Relaxed structures: CuGaSe2

In CuGaSe2, every Se atom was replaced by S or Te. Each began in the structure of CuGaSe2, and the atoms and the lattice relaxed within its symmetry.

CuGaS2 (I-42d), held on the lattice of CuGaSe2, relaxed in PBE (VASP):
{"group": "I-42d", "cell": {"a": 5.679, "c": 11.266}, "sites": [["Cu", "4a", 0, 0, 0], ["Ga", "4b", 0, 0, 0.5], ["S", "8d", 0.2453, 0.25, 0.625]]}
